Relaxed structures: SmTlS2

Films of SmTlS2 with (11-20) faces were cut to different thicknesses. Each has the bulk's composition, and bare surfaces. The in-plane lattice was held at the bulk's, and all atoms relaxed.

The (11-20) surface of SmTlS2 (R-3m), 4.1 Å film, spin-polarized, relaxed in PBEsol:
8
Lattice="7.5612 -0.0006 0 -2.2061 6.7223 0 0 0 15.0422" pbc="T T F"
Tl -1.103 3.361 6.502
S 1.569 1.547 6.675
S 3.786 5.175 6.675
Sm 3.781 0 6.801
Sm 2.678 3.361 8.241
S 4.889 1.813 8.368
S 0.466 4.908 8.368
Tl 0 0 8.54

The (11-20) surface of SmTlS2 (R-3m), 6.1 Å film, spin-polarized, relaxed in PBEsol:
12
Lattice="7.5612 -0.0006 0 -2.2061 6.7223 0 0 0 17.0845" pbc="T T F"
Tl -1.103 3.361 6.523
Sm 3.781 0 6.669
S 1.613 1.633 6.658
S 3.742 5.089 6.658
Tl 0 0 8.542
S 4.935 1.665 8.542
Sm 2.678 3.361 8.542
S 0.42 5.057 8.542
Sm 3.781 0 10.415
S 1.613 1.633 10.426
S 3.742 5.089 10.426
Tl -1.103 3.361 10.561
